Crystal record: Ru3Si2Ge2 (Cm)

Ru3Si2Ge2 was modelled from Ni3Si4 (R-3m) by replacing 50% of the Si by Ge in an ordered pattern, then replacing Ni by Ru.

How was it computed?
We optimised the atoms and lattice with plane-wave r2SCAN in VASP, keeping the symmetry.

Computing times, on virtual CPUs of a shared Intel Xeon server
Method | k-points | One run
r2SCAN (VASP) | 12×12×5 | not given
r2SCAN (GPAW) | 12×12×5 | 6.3 min on 8 CPUs
mBEEF (VASP) | 12×12×5 | not given
One run is the wall time to compute the 7-atom cell from scratch, at fixed geometry with those k-points, plus any analysis of its bands, orbitals and charges, which differs between methods.

To within 0.02 Å, the relaxed crystal has the higher symmetry R3m. A machine-learned potential finds that this structure, once disturbed, distorts and gains at least 164 meV per atom. In a test of crystals so near a higher symmetry, about one in twenty had stopped over 1 meV per atom short of its minimum. The density of states is a broadened average over interpolated bands, and can be 20% or more from the value at the Fermi level itself.

Where are the atoms?
The crystal is monoclinic (Cm). Its primitive cell in extended XYZ format, in Å:
7
Lattice="1.82 3.1431 -0.0004 -1.82 3.1431 -0.0004 0 -2.0963 9.4173" pbc="T T T"
Ge 0 0.001 5.407
Ge 0 2.099 1.324
Si 0 4.189 3.959
Si 0 2.092 8.096
Ru 0 4.19 9.377
Ru 0 0 2.89
Ru 0 4.189 6.613

What does the calculation predict?
Property | r2SCAN
Formation energy (eV/atom) | −0.158
Volume per atom (Å³) | 15.39
Density of states at E_F (states/eV per atom) | 0.42

It has no band gap in r2SCAN, and the states at the Fermi level are mainly Ru d. The machine-learned potential MACE-MPA-0 has no result, as it relaxes the crystal to another structure.